Orthorhombic BiSbSTe2 from first principles

The starting structure is that of Sb2Te3 (Immm), with 1/3 of the Te replaced by S and 1/2 of the Sb replaced by Bi in one ordered arrangement.

Method
We optimised the atoms and lattice with plane-wave PBEsol in VASP, keeping the symmetry. We then ran the hybrid HSE06 (VASP) on the result. For comparison we relaxed it with the machine-learned potential SevenNet-l3i5 and r2SCAN (VASP).

Computing times, on virtual CPUs of a shared Intel Xeon server
Method | k-points | One run
PBEsol (VASP) | 8×8×8 | 2.6 min on 6 CPUs
OFR2 (VASP) | 8×8×8 | 2.6 min on 6 CPUs
r2SCAN (VASP) | 8×8×8 | 3.2 min on 16 CPUs
HSE06 (VASP) | 8×8×8 | 3.1 h on 16 CPUs
SevenNet-l3i5 | n/a | under 1 s on 1 CPU
One run is the wall time to compute the 10-atom cell from scratch, at fixed geometry with those k-points, plus any analysis of its bands, orbitals and charges, which differs between methods. HSE06 (VASP) takes its exact exchange from every second k-point along each axis.

A machine-learned potential finds that this structure, once disturbed, distorts and gains at least 125 meV per atom. The formation energy's elemental references include the S8 molecule. HSE06 tends to make a metal's bands too wide and its moments too large, so a GGA is often nearer to measurement. The density of states is a broadened average over interpolated bands, and can be 20% or more from the value at the Fermi level itself.

Structure
data_BiSbSTe2
_symmetry_space_group_name_H-M 'Imm2'
_symmetry_Int_Tables_number 44
_cell_length_a 4.14
_cell_length_b 6.162
_cell_length_c 22.576
_cell_angle_alpha 90
_cell_angle_beta 90
_cell_angle_gamma 90
loop_
_atom_site_label
_atom_site_fract_x
_atom_site_fract_y
_atom_site_fract_z
S1 0 0 0.31
S2 0 0 0.6932
Sb1 0.5 0 0.3907
Sb2 0 0.5 0.2947
Te1 0 0 0.8877
Te2 0 0 0.1114
Te3 0 0 0.4965
Te4 0 0.5 0.4984
Bi1 0 0.5 0.1082
Bi2 0.5 0 0.2092

Properties
Property | Method and value
Formation energy (eV/atom) | PBEsol gives −0.025, SevenNet-l3i5 gives −0.047, r2SCAN gives 0.012
Volume per atom (Å³) | PBEsol gives 28.80, SevenNet-l3i5 gives 30.13, r2SCAN gives 30.45
Density of states at E_F (states/eV per atom) | PBEsol gives 0.65, HSE06 gives 0.51, r2SCAN gives 0.54

It has no band gap in PBEsol. It has none in HSE06 either.

Stability
At 0 K, SevenNet-l3i5 finds it unstable, with imaginary vibration at the zone centre (down to 56i cm⁻¹).